Relaxed structures from a DFT study of Cr on Li's site in LiNbO3 (R3c)

They can include metastable forms and reference structures, such as a clean host or a free molecule. Learned potentials proposed many of the starting structures, and made any amorphous part.

A periodic cell (CrLi37Nb38O114, charge +5), relaxed in r2SCAN:
190
Lattice="7.7065 10.3818 4.6279 12.8441 -1.4831 -4.6279 -5.1376 11.8649 -4.6279" pbc="T T T"
Cr 7.707 10.383 -9.225
O 8.32 9.049 -7.834
O 6.243 10.518 -7.833
O 8.555 11.582 -7.835
Li 5.137 8.919 -6.973
Li 10.258 8.891 -6.971
Li 7.722 13.34 -6.97
Nb 10.3 5.929 -6.209
Nb 2.551 10.362 -6.209
Nb 7.705 10.382 -6.185
Nb 10.266 14.857 -6.209
O 9.278 4.569 -5.352
O 6.811 5.743 -5.359
O 11.962 5.735 -5.353
O 4.455 7.476 -5.375
O 9.584 7.482 -5.387
O 1.553 9.02 -5.353
O 6.714 9.004 -5.395
O 11.849 9.02 -5.375
O 4.255 10.207 -5.387
O 9.395 10.213 -5.395
O 1.886 11.929 -5.353
O 7.009 11.931 -5.395
O 12.172 11.928 -5.359
O 4.135 13.476 -5.359
O 9.279 13.459 -5.387
O 6.815 14.651 -5.376
O 11.955 14.651 -5.352
O 9.603 16.393 -5.353
O 12.163 2.97 -5.349
O -0.942 10.229 -5.35
O 11.897 17.949 -5.349
Li 10.286 2.979 -4.667
Li 0.004 11.849 -4.668
Li 12.827 16.318 -4.667
Li 2.558 7.439 -4.62
Li 7.709 7.41 -4.612
Li 12.828 7.396 -4.619
Li 5.13 11.865 -4.612
Li 10.277 11.871 -4.613
Li 7.73 16.311 -4.62
Nb 10.132 0.053 -3.967
Nb -2.451 13.446 -3.968
Nb 15.436 17.648 -3.968
Nb 7.728 4.443 -3.92
Nb 12.852 4.432 -3.912
Nb -0.022 8.901 -3.912
Nb 5.128 8.898 -3.924
Nb 10.279 8.893 -3.924
Nb 2.551 13.332 -3.92
Nb 7.709 13.356 -3.924
Nb 12.838 13.371 -3.919
Nb 10.285 17.815 -3.912
O 10.979 1.511 -3.072
O 3.556 3.11 -3.062
O 8.697 3.064 -3.06
O 13.875 3.073 -3.059
O 11.167 4.247 -3.06
O 3.268 6.007 -3.056
O 6.137 7.545 -3.061
O 11.268 7.534 -3.054
O -1.71 8.696 -3.059
O 3.457 8.722 -3.054
O 8.601 8.714 -3.057
O 13.714 8.728 -3.055
O 5.813 10.442 -3.058
O 10.948 10.443 -3.061
O 16.08 10.426 -3.063
O 0.661 10.453 -3.061
O -1.613 11.985 -3.072
O 8.704 11.993 -3.057
O 0.872 13.184 -3.061
O 6.032 13.161 -3.061
O 8.391 14.892 -3.055
O 13.548 14.901 -3.061
O 6.135 16.414 -3.056
O 11.289 16.449 -3.06
O 3.482 17.614 -3.063
O 13.752 17.653 -3.072
O 10.952 19.381 -3.061
O 8.577 -0.134 -3.02
O 5.789 1.533 -3.044
O 6.022 4.254 -3.038
O 8.389 5.976 -3.04
O 13.508 5.98 -3.047
O 0.991 7.56 -3.046
O 3.548 11.995 -3.039
O 13.856 11.989 -3.038
O 16.329 13.148 -3.043
O 11.18 13.178 -3.039
O -1.837 14.887 -3.02
O 3.24 14.906 -3.04
O 16.378 16.397 -3.02
O 1 16.468 -3.043
O 8.617 17.61 -3.046
Li 10.285 5.927 -2.373
Li 2.557 10.377 -2.372
Li 10.275 14.844 -2.372
Li 7.655 1.51 -2.266
Li 15.322 5.891 -2.324
Li 0.007 6.033 -2.324
Li 5.165 5.963 -2.308
Li 7.706 10.382 -2.332
Li 12.804 10.392 -2.308
Li 5.149 14.792 -2.308
Li 15.414 14.775 -2.266
Li 0.048 14.863 -2.265
Li 7.788 19.224 -2.324
Nb 0.136 3.159 -1.817
Nb 17.748 7.439 -1.817
Nb 5.235 20.549 -1.818
Nb 10.3 2.9 -1.651
Nb -0.071 11.877 -1.651
Nb 12.888 16.37 -1.651
Nb 5.143 3.012 -1.641
Nb 2.566 7.425 -1.607
Nb 7.71 7.418 -1.617
Nb 12.837 7.41 -1.606
Nb 15.371 11.848 -1.64
Nb 5.136 11.86 -1.617
Nb 10.271 11.868 -1.618
Nb 2.604 16.287 -1.641
Nb 7.714 16.312 -1.607
O 4.066 1.568 -0.784
O 9.574 4.478 -0.756
O 1.563 6.058 -0.75
O 14.523 7.225 -0.751
O 17.159 11.637 -0.783
O 1.659 11.718 -0.756
O 11.886 14.952 -0.755
O 1.894 17.943 -0.784
O 7.032 17.865 -0.75
O 1.67 2.758 -0.742
O 6.78 2.776 -0.735
O 4.448 4.501 -0.71
O 11.852 6.035 -0.745
O 6.696 6.065 -0.737
O 4.236 7.246 -0.72
O 9.384 7.225 -0.734
O 12.157 8.946 -0.719
O 1.868 8.966 -0.744
O 7.03 8.961 -0.743
O 17.327 8.969 -0.743
O 4.133 10.508 -0.733
O 9.275 10.508 -0.743
O 14.429 10.502 -0.71
O 6.813 11.679 -0.743
O 11.95 11.667 -0.737
O 4.473 13.416 -0.737
O 9.602 13.414 -0.733
O 14.757 13.384 -0.734
O 1.582 14.988 -0.734
O 6.726 14.956 -0.719
O 4.241 16.145 -0.71
O 9.398 16.148 -0.745
O 4.12 19.423 -0.743
Li 5.146 8.924 -0.144
Li 10.248 8.895 -0.146
Li 7.722 13.328 -0.145
Li 7.656 4.438 -0.028
Li 2.565 4.521 0.009
Li 15.352 8.861 0.009
Li 12.878 13.312 -0.029
Li 2.583 13.397 -0.027
Li 5.199 17.766 0.01
Nb 10.244 5.783 0.591
Nb 2.453 10.483 0.592
Nb 10.419 14.881 0.591
Nb 5.142 5.954 0.711
Nb 7.706 10.382 0.68
Nb 12.822 10.376 0.711
Nb 5.152 14.817 0.712
O 3.469 5.757 1.591
O 11.007 7.408 1.566
O 5.843 7.504 1.624
O 3.48 9.012 1.567
O 8.691 9.006 1.569
O 13.831 9.027 1.591
O 6.021 10.219 1.57
O 11.131 10.209 1.626
O 8.406 11.924 1.569
O 6.144 13.436 1.626
O 8.631 14.729 1.567
O 5.817 16.366 1.59
Li 7.724 7.363 2.181
Li 5.082 11.877 2.181
Li 10.312 11.907 2.179
O 6.918 9.073 3.947
O 9.236 10.356 3.946
O 6.965 11.721 3.947

A periodic cell (CrLi37Nb38O114, charge +2, atomic moments summing to 2.7 μB), relaxed in r2SCAN:
190
Lattice="7.7065 10.3818 4.6279 12.8441 -1.4831 -4.6279 -5.1376 11.8649 -4.6279" pbc="T T T"
Cr 7.708 10.381 -9.087
O 8.364 9.01 -7.799
O 6.192 10.498 -7.799
O 8.567 11.635 -7.799
Li 5.14 8.906 -6.974
Li 10.27 8.897 -6.975
Li 7.714 13.342 -6.974
Nb 10.294 5.935 -6.234
Nb 2.564 10.365 -6.234
Nb 7.708 10.382 -6.188
Nb 10.266 14.845 -6.234
O 12.161 3.005 -5.368
O 9.279 4.577 -5.37
O 6.811 5.747 -5.372
O 11.957 5.752 -5.36
O 4.455 7.475 -5.377
O 9.587 7.486 -5.391
O 1.572 9.016 -5.361
O 6.724 9.002 -5.389
O 11.851 9.018 -5.377
O -0.909 10.214 -5.367
O 4.259 10.202 -5.39
O 9.394 10.221 -5.388
O 1.895 11.922 -5.37
O 7.004 11.924 -5.389
O 12.17 11.924 -5.373
O 4.141 13.475 -5.373
O 9.276 13.458 -5.391
O 11.948 14.646 -5.368
O 6.816 14.653 -5.375
O 9.593 16.378 -5.361
O 11.869 17.927 -5.368
Li 10.278 2.988 -4.639
Li 2.568 7.413 -4.626
Li 7.71 7.403 -4.629
Li 12.85 7.416 -4.626
Li 0.019 11.854 -4.639
Li 5.127 11.869 -4.629
Li 10.286 11.874 -4.629
Li 7.706 16.318 -4.626
Li 12.827 16.305 -4.639
Nb 10.207 0.072 -3.98
Nb -2.471 13.373 -3.979
Nb 15.386 17.701 -3.979
Nb 12.854 4.447 -3.922
Nb 7.716 4.451 -3.935
Nb -0.005 8.892 -3.922
Nb 5.124 8.894 -3.929
Nb 10.287 8.888 -3.929
Nb 2.568 13.339 -3.934
Nb 7.711 13.363 -3.929
Nb 12.839 13.354 -3.935
Nb 10.273 17.805 -3.922
O 8.609 -0.168 -3.05
O 5.82 1.538 -3.058
O 10.967 1.536 -3.067
O 3.562 3.089 -3.064
O 8.704 3.081 -3.065
O 13.85 3.076 -3.06
O 6.027 4.262 -3.052
O 11.171 4.263 -3.06
O 3.251 5.99 -3.057
O 8.392 5.986 -3.06
O 6.13 7.537 -3.066
O 11.273 7.529 -3.057
O -1.691 8.714 -3.061
O 3.454 8.719 -3.058
O 8.602 8.717 -3.071
O 13.738 8.716 -3.057
O 0.678 10.44 -3.06
O 5.819 10.438 -3.071
O 10.96 10.437 -3.066
O 16.096 10.437 -3.064
O -1.582 11.981 -3.067
O 3.559 11.986 -3.06
O 8.701 11.988 -3.071
O 13.846 11.986 -3.051
O 0.887 13.168 -3.065
O 6.033 13.169 -3.066
O 11.171 13.171 -3.061
O 16.309 13.167 -3.058
O 3.249 14.895 -3.051
O 8.395 14.895 -3.057
O 13.532 14.894 -3.064
O 0.993 16.438 -3.058
O 6.133 16.437 -3.057
O 11.273 16.44 -3.06
O 3.464 17.617 -3.064
O 13.737 17.625 -3.068
O 10.963 19.353 -3.06
O 13.533 5.983 -3.049
O 0.986 7.536 -3.049
O -1.877 14.876 -3.049
O 16.392 16.436 -3.05
O 8.604 17.625 -3.049
Li 7.699 1.491 -2.304
Li -0.001 5.934 -2.316
Li 5.139 5.937 -2.317
Li 10.279 5.93 -2.319
Li 15.414 5.929 -2.316
Li 2.568 10.381 -2.319
Li 7.708 10.381 -2.329
Li 12.841 10.378 -2.317
Li 0.014 14.835 -2.304
Li 5.144 14.828 -2.317
Li 10.277 14.833 -2.319
Li 15.412 14.818 -2.304
Li 7.71 19.281 -2.316
Nb 0.03 2.993 -1.651
Nb 17.945 7.426 -1.651
Nb 5.148 20.725 -1.652
Nb 5.15 2.987 -1.642
Nb 10.278 2.971 -1.616
Nb 2.568 7.411 -1.613
Nb 7.707 7.419 -1.623
Nb 12.85 7.415 -1.613
Nb 0.004 11.861 -1.616
Nb 5.142 11.863 -1.623
Nb 10.274 11.862 -1.623
Nb 15.39 11.864 -1.642
Nb 2.582 16.294 -1.642
Nb 7.705 16.318 -1.613
Nb 12.84 16.313 -1.616
O 4.121 1.574 -0.771
O 1.688 2.788 -0.76
O 7.023 8.96 -0.757
O 17.294 8.967 -0.763
O 9.281 10.5 -0.757
O 6.818 11.686 -0.756
O 17.128 11.68 -0.769
O 1.873 17.891 -0.77
O 4.139 19.391 -0.763
O 1.764 0.02 -0.735
O 6.801 2.786 -0.741
O 4.452 4.496 -0.738
O 9.59 4.508 -0.744
O 1.569 6.05 -0.744
O 6.707 6.058 -0.746
O 11.853 6.053 -0.742
O 4.242 7.235 -0.735
O 9.382 7.234 -0.746
O 14.528 7.232 -0.743
O 1.886 8.956 -0.742
O 12.166 8.955 -0.737
O 19.653 10.415 -0.734
O 4.143 10.505 -0.747
O 14.432 10.505 -0.737
O 1.679 11.689 -0.743
O 11.951 11.678 -0.745
O 4.463 13.409 -0.746
O 9.597 13.407 -0.747
O 14.74 13.395 -0.743
O 11.853 14.948 -0.744
O 1.581 14.964 -0.743
O 6.714 14.957 -0.736
O 4.237 16.144 -0.736
O 9.383 16.137 -0.741
O 7.025 17.864 -0.744
O 1.705 20.71 -0.734
Li 2.567 4.463 -0.001
Li 7.7 4.454 -0.01
Li 5.142 8.903 -0.019
Li 10.273 8.9 -0.019
Li 15.405 8.89 -0.002
Li 7.709 13.344 -0.019
Li 12.846 13.339 -0.01
Li 2.578 13.353 -0.01
Li 5.152 17.794 -0.002
Nb 5.141 5.939 0.699
Nb 10.275 5.921 0.682
Nb 2.56 10.387 0.682
Nb 7.708 10.381 0.681
Nb 12.838 10.38 0.698
Nb 5.143 14.825 0.699
Nb 10.286 14.836 0.682
O 3.465 5.746 1.576
O 5.829 7.478 1.585
O 10.957 7.474 1.574
O 3.565 9.021 1.574
O 8.701 9.015 1.551
O 13.843 9.025 1.577
O 6.027 10.203 1.55
O 11.161 10.205 1.584
O 8.395 11.924 1.552
O 6.132 13.46 1.585
O 8.6 14.648 1.573
O 5.815 16.372 1.577
Li 5.131 11.844 2.246
Li 10.265 11.88 2.247
Li 7.73 7.42 2.25

A periodic cell (CrLi37Nb38O114, charge +4, atomic moments summing to 0.9 μB), relaxed in r2SCAN:
190
Lattice="7.7065 10.3818 4.6279 12.8441 -1.4831 -4.6279 -5.1376 11.8649 -4.6279" pbc="T T T"
Cr 7.708 10.451 -9.175
O 8.553 11.574 -7.864
O 8.312 9.053 -7.838
O 6.22 10.506 -7.844
Li 5.13 8.917 -6.99
Li 10.262 8.895 -6.98
Li 7.715 13.344 -6.98
Nb 10.293 5.938 -6.23
Nb 2.548 10.349 -6.22
Nb 7.699 10.366 -6.199
Nb 10.261 14.846 -6.232
O 12.161 2.965 -5.367
O 9.272 4.574 -5.373
O 6.81 5.743 -5.379
O 11.955 5.736 -5.364
O 4.451 7.472 -5.384
O 9.581 7.486 -5.394
O 1.557 9.011 -5.356
O 6.713 8.994 -5.404
O 11.847 9.015 -5.382
O -0.929 10.226 -5.359
O 4.259 10.199 -5.405
O 9.389 10.211 -5.41
O 1.894 11.92 -5.363
O 7.007 11.921 -5.416
O 12.178 11.92 -5.374
O 9.271 13.448 -5.409
O 4.135 13.476 -5.377
O 6.818 14.645 -5.393
O 11.948 14.634 -5.375
O 9.605 16.38 -5.357
O 11.9 17.944 -5.354
Li 10.288 2.979 -4.666
Li 0.032 11.842 -4.654
Li 12.816 16.289 -4.664
Li 2.558 7.425 -4.627
Li 7.708 7.405 -4.623
Li 12.842 7.408 -4.628
Li 5.128 11.865 -4.633
Li 10.283 11.868 -4.64
Li 7.715 16.31 -4.633
Nb 10.137 0.06 -3.968
Nb -2.425 13.383 -4.01
Nb 15.394 17.695 -4.008
Nb 7.735 4.444 -3.94
Nb 12.856 4.436 -3.924
Nb -0.016 8.892 -3.915
Nb 5.12 8.894 -3.929
Nb 10.286 8.886 -3.932
Nb 2.561 13.327 -3.93
Nb 7.71 13.355 -3.939
Nb 12.835 13.357 -3.936
Nb 10.271 17.811 -3.919
O 5.803 1.532 -3.054
O 10.98 1.509 -3.086
O 3.549 3.095 -3.071
O 8.7 3.065 -3.074
O 13.864 3.063 -3.076
O 11.166 4.244 -3.077
O 6.022 4.254 -3.054
O 3.263 5.996 -3.064
O 8.387 5.977 -3.058
O 6.133 7.542 -3.071
O 11.277 7.531 -3.059
O -1.706 8.708 -3.064
O 3.453 8.716 -3.056
O 8.601 8.714 -3.072
O 13.74 8.71 -3.052
O 0.673 10.443 -3.065
O 5.819 10.437 -3.077
O 10.954 10.438 -3.072
O 16.091 10.433 -3.07
O -1.594 11.968 -3.078
O 3.555 11.986 -3.055
O 8.703 11.986 -3.078
O 0.879 13.17 -3.07
O 6.033 13.159 -3.076
O 11.175 13.172 -3.059
O 8.383 14.893 -3.065
O 13.54 14.897 -3.08
O 0.994 16.449 -3.05
O 6.133 16.433 -3.055
O 11.279 16.443 -3.071
O 3.472 17.62 -3.065
O 13.732 17.641 -3.077
O 10.956 19.377 -3.072
O 8.578 -0.138 -3.025
O 13.524 5.968 -3.048
O 0.989 7.55 -3.047
O 13.855 11.986 -3.042
O 16.328 13.156 -3.047
O -1.875 14.859 -3.045
O 3.243 14.899 -3.046
O 16.377 16.456 -3.041
O 8.608 17.622 -3.049
Li 10.268 14.835 -2.373
Li 7.669 1.505 -2.276
Li 10.284 5.927 -2.348
Li 15.396 5.924 -2.324
Li -0.006 6.021 -2.329
Li 5.158 5.955 -2.311
Li 2.567 10.376 -2.331
Li 7.709 10.38 -2.34
Li 12.827 10.375 -2.319
Li 0.025 14.839 -2.289
Li 5.15 14.806 -2.32
Li 15.415 14.803 -2.303
Li 7.737 19.254 -2.326
Nb 0.141 3.145 -1.818
Nb 5.161 3.017 -1.659
Nb 17.916 7.425 -1.691
Nb 12.879 16.36 -1.66
Nb 5.186 20.632 -1.733
Nb 10.289 2.939 -1.641
Nb 2.572 7.41 -1.607
Nb 7.705 7.42 -1.625
Nb 12.845 7.411 -1.611
Nb 15.374 11.848 -1.648
Nb -0.009 11.856 -1.624
Nb 5.144 11.857 -1.627
Nb 10.275 11.859 -1.629
Nb 2.597 16.278 -1.645
Nb 7.705 16.314 -1.609
O 4.092 1.56 -0.796
O 1.667 2.753 -0.764
O 1.559 6.04 -0.762
O 14.535 7.218 -0.757
O 7.026 8.96 -0.752
O 9.28 10.502 -0.758
O 17.16 11.639 -0.786
O 6.822 11.679 -0.763
O 9.601 13.41 -0.751
O 11.881 14.941 -0.765
O 9.392 16.143 -0.754
O 1.882 17.923 -0.786
O 7.026 17.868 -0.751
O 6.788 2.78 -0.742
O 4.445 4.491 -0.724
O 9.589 4.491 -0.748
O 11.855 6.044 -0.743
O 6.698 6.061 -0.746
O 4.241 7.237 -0.723
O 9.382 7.225 -0.75
O 1.887 8.947 -0.729
O 12.162 8.944 -0.721
O 17.326 8.969 -0.747
O 4.144 10.504 -0.745
O 14.438 10.498 -0.72
O 1.676 11.682 -0.741
O 11.951 11.663 -0.744
O 4.479 13.409 -0.741
O 14.754 13.383 -0.744
O 1.588 14.972 -0.739
O 6.725 14.952 -0.724
O 4.239 16.143 -0.721
O 4.145 19.398 -0.747
Li 5.148 8.913 -0.05
Li 10.253 8.897 -0.073
Li 7.726 13.322 -0.128
Li 2.561 4.481 0.005
Li 7.681 4.45 -0.02
Li 15.375 8.859 -0.011
Li 12.873 13.307 -0.034
Li 2.587 13.352 -0.02
Li 5.171 17.78 0.005
Nb 10.254 5.857 0.638
Nb 10.414 14.864 0.588
Nb 5.146 5.943 0.707
Nb 2.539 10.404 0.663
Nb 7.708 10.378 0.678
Nb 12.825 10.376 0.708
Nb 5.147 14.815 0.705
O 8.7 9.009 1.541
O 8.406 11.933 1.544
O 3.469 5.744 1.582
O 5.847 7.488 1.603
O 10.963 7.457 1.573
O 3.577 9.034 1.598
O 13.836 9.025 1.586
O 6.034 10.228 1.556
O 11.142 10.219 1.614
O 6.142 13.435 1.611
O 8.624 14.721 1.555
O 5.807 16.371 1.578
Li 7.73 7.401 2.218
Li 5.089 11.858 2.18
Li 10.293 11.895 2.189
O 6.904 8.954 3.906
O 9.331 10.346 3.932
O 6.955 11.716 3.907

A periodic cell (CrLi15Nb16O48, charge +5), relaxed in HSE06:
80
Lattice="-5.1376 -8.8986 0 -10.2753 0 0 -5.1376 -2.9662 -9.2559" pbc="T T T"
Cr -5.131 -2.964 -9.164
Nb -17.877 -10.314 -8.523
Nb -12.945 -10.33 -8.513
Nb -15.409 -6.048 -8.516
Nb -10.275 -5.931 -8.501
O -9.396 -10.699 -7.761
O -14.829 -4.314 -7.754
O -12.217 -8.876 -7.659
O -11.919 -6.177 -7.651
O -6.762 -6.14 -7.665
O -11.848 -2.78 -7.664
O -6.598 -2.794 -7.746
O -14.48 -10.585 -7.595
O -17.335 -8.863 -7.596
O -14.424 -7.247 -7.593
O -9.25 -7.234 -7.645
O -9.661 -4.396 -7.645
Li -10.296 -8.886 -7.016
Li -7.711 -4.469 -7.028
Li -12.823 -4.438 -7.026
Li -15.409 -8.9 -6.799
Nb -12.856 -7.377 -6.191
Nb -7.73 -7.441 -6.192
Nb -10.243 -2.971 -6.191
Nb -5.137 -2.969 -6.12
O -16.02 -10.353 -5.33
O -10.942 -10.34 -5.317
O -13.855 -8.698 -5.334
O -8.737 -8.72 -5.32
O -16.371 -7.649 -5.325
O -11.203 -7.617 -5.298
O -13.461 -5.872 -5.314
O -8.352 -5.888 -5.303
O -11.272 -4.295 -5.304
O -6.114 -4.311 -5.305
O -8.632 -3.207 -5.315
O -13.757 -3.145 -5.311
Li -12.911 -10.385 -4.741
Li -17.949 -10.316 -4.733
Li -15.372 -5.99 -4.734
Li -10.275 -5.934 -4.666
Nb -15.408 -8.896 -3.892
Nb -10.394 -8.82 -3.941
Nb -7.712 -4.592 -3.943
Nb -12.711 -4.378 -3.942
O -11.948 -9.087 -2.957
O -6.781 -9.121 -3.025
O -14.778 -7.363 -3.021
O -9.693 -7.38 -2.989
O -6.709 -5.802 -2.951
O -11.821 -5.71 -2.986
O -9.311 -4.71 -2.985
O -4.175 -4.611 -3.002
O -7.038 -2.972 -3.008
O -12.164 -2.906 -2.955
O -9.262 -1.319 -3.025
O -4.189 -1.31 -3
Li -12.832 -7.354 -2.44
Li -7.761 -7.442 -2.437
Li -10.221 -3.001 -2.433
Li -5.132 -2.963 -2.309
Nb -4.962 -5.764 -1.757
Nb -7.651 -1.718 -1.759
Nb -2.794 -1.411 -1.753
Nb -10.272 -5.927 -1.593
O -8.316 -8.823 -0.724
O -11.335 -7.248 -0.71
O -13.763 -6.18 -0.715
O -8.612 -6.19 -0.701
O -5.738 -4.456 -0.702
O -10.884 -4.358 -0.705
O -8.752 -2.785 -0.724
O -3.555 -2.741 -0.707
O -6.128 -1.71 -0.701
O -13.898 -8.936 -0.597
O -5.863 -7.571 -0.585
O -11.065 -1.294 -0.581
Li -7.628 -4.453 -0.007
Li -2.605 -4.38 -0.012
Li -5.181 -0.063 -0.014

A periodic cell (CrLi15Nb16O48, charge +3, net moment 2 μB), relaxed in HSE06:
80
Lattice="-5.1376 -8.8986 0 -10.2753 0 0 -5.1376 -2.9662 -9.2559" pbc="T T T"
Cr -5.183 -2.915 -9.095
Nb -17.858 -10.379 -8.606
Nb -12.929 -10.304 -8.567
Nb -15.44 -6.008 -8.572
Nb -10.278 -5.929 -8.533
O -9.409 -10.716 -7.814
O -14.817 -4.317 -7.784
O -6.642 -2.804 -7.78
O -17.383 -8.901 -7.651
O -12.211 -8.86 -7.679
O -9.266 -7.237 -7.671
O -11.915 -6.163 -7.673
O -6.778 -6.16 -7.683
O -9.653 -4.4 -7.671
O -11.837 -2.805 -7.674
O -14.47 -10.591 -7.644
O -14.426 -7.207 -7.643
Li -10.274 -8.898 -7.018
Li -12.844 -4.455 -7.034
Li -7.719 -4.463 -7.02
Li -15.425 -8.889 -6.866
Nb -12.837 -7.391 -6.208
Nb -7.737 -7.418 -6.214
Nb -10.26 -2.984 -6.208
Nb -5.139 -2.98 -6.149
O -16.032 -10.356 -5.365
O -10.931 -10.354 -5.35
O -13.854 -8.711 -5.373
O -8.74 -8.738 -5.362
O -16.365 -7.653 -5.371
O -11.212 -7.627 -5.321
O -13.471 -5.871 -5.348
O -8.339 -5.898 -5.328
O -11.276 -4.29 -5.322
O -6.119 -4.312 -5.329
O -13.768 -3.15 -5.334
O -8.629 -3.204 -5.348
Li -12.887 -10.381 -4.673
Li -17.955 -10.33 -4.69
Li -15.389 -5.992 -4.708
Li -10.261 -5.942 -4.692
Nb -15.408 -8.897 -3.927
Nb -10.305 -8.877 -3.92
Nb -7.693 -4.484 -3.906
Nb -12.774 -4.42 -3.929
O -6.78 -9.121 -3.067
O -14.779 -7.36 -3.072
O -9.263 -1.318 -3.069
O -11.912 -9.116 -3.017
O -9.665 -7.373 -3.02
O -6.723 -5.783 -2.982
O -11.84 -5.747 -3.01
O -9.341 -4.693 -3.019
O -4.19 -4.654 -3.022
O -12.182 -2.933 -2.995
O -7.089 -2.943 -3.021
O -4.126 -1.29 -3.009
Li -12.86 -7.423 -2.416
Li -7.726 -7.447 -2.434
Li -10.231 -2.954 -2.402
Li -5.148 -2.93 -2.338
Nb -10.268 -5.913 -1.651
Nb -5.031 -5.841 -1.698
Nb -7.727 -1.53 -1.63
Nb -2.631 -1.437 -1.647
O -8.338 -8.822 -0.752
O -8.732 -2.812 -0.75
O -13.664 -8.898 -0.708
O -5.944 -7.44 -0.658
O -11.293 -7.262 -0.74
O -8.618 -6.157 -0.731
O -13.761 -6.148 -0.737
O -10.908 -4.381 -0.735
O -5.75 -4.447 -0.717
O -3.551 -2.752 -0.721
O -6.112 -1.709 -0.72
O -11.137 -1.461 -0.656
Li -7.661 -4.412 -0.035
Li -2.61 -4.425 -0.012
Li -5.129 -0.063 -0.04

A periodic cell (CrLi15Nb16O48, charge +2, net moment 3 μB), relaxed in HSE06:
80
Lattice="-5.1376 -8.8986 0 -10.2753 0 0 -5.1376 -2.9662 -9.2559" pbc="T T T"
Cr -5.136 -2.965 -9.062
Nb -17.888 -10.361 -8.586
Nb -12.9 -10.312 -8.584
Nb -15.44 -6.016 -8.583
Nb -10.274 -5.931 -8.543
O -9.382 -10.652 -7.772
O -14.8 -4.348 -7.771
O -6.637 -2.806 -7.769
O -14.456 -10.598 -7.662
O -17.354 -8.879 -7.657
O -12.213 -8.858 -7.675
O -14.426 -7.226 -7.658
O -9.265 -7.239 -7.674
O -11.914 -6.159 -7.678
O -6.776 -6.154 -7.682
O -9.648 -4.405 -7.674
O -11.837 -2.791 -7.677
Li -10.268 -8.899 -7.01
Li -12.84 -4.454 -7.015
Li -7.712 -4.448 -7.012
Li -15.41 -8.899 -6.88
Nb -12.832 -7.396 -6.215
Nb -7.728 -7.412 -6.215
Nb -10.268 -2.984 -6.214
Nb -5.137 -2.965 -6.153
O -16.033 -10.348 -5.371
O -13.852 -8.71 -5.371
O -8.731 -8.732 -5.363
O -16.362 -7.637 -5.363
O -13.474 -5.874 -5.361
O -8.628 -3.194 -5.354
O -10.936 -10.346 -5.349
O -11.211 -7.623 -5.329
O -8.343 -5.893 -5.338
O -11.277 -4.281 -5.337
O -6.121 -4.299 -5.343
O -13.769 -3.151 -5.34
Li -12.885 -10.375 -4.665
Li -17.955 -10.341 -4.672
Li -15.389 -5.97 -4.673
Li -10.271 -5.93 -4.68
Nb -15.41 -8.897 -3.926
Nb -10.29 -8.889 -3.912
Nb -7.701 -4.468 -3.912
Nb -12.825 -4.435 -3.911
O -6.779 -9.122 -3.069
O -14.779 -7.371 -3.062
O -9.267 -1.314 -3.064
O -11.913 -9.108 -3.019
O -9.647 -7.374 -3.023
O -11.836 -5.757 -3.021
O -6.716 -5.767 -3.009
O -9.342 -4.678 -3.025
O -4.193 -4.672 -3.031
O -12.198 -2.933 -3.012
O -7.079 -2.936 -3.029
O -4.14 -1.3 -3.028
Li -12.861 -7.406 -2.399
Li -7.705 -7.444 -2.401
Li -10.249 -2.954 -2.396
Li -5.136 -2.962 -2.335
Nb -10.275 -5.927 -1.649
Nb -5.098 -5.915 -1.632
Nb -7.716 -1.522 -1.633
Nb -2.6 -1.454 -1.632
O -8.345 -8.839 -0.752
O -8.725 -2.808 -0.752
O -13.619 -8.901 -0.703
O -11.288 -7.254 -0.738
O -6.033 -7.345 -0.701
O -13.762 -6.149 -0.74
O -8.631 -6.146 -0.728
O -10.914 -4.398 -0.735
O -5.755 -4.432 -0.727
O -3.566 -2.766 -0.73
O -6.103 -1.701 -0.722
O -11.177 -1.554 -0.698
Li -7.67 -4.415 -0.036
Li -2.612 -4.43 -0.03
Li -5.126 -0.044 -0.035
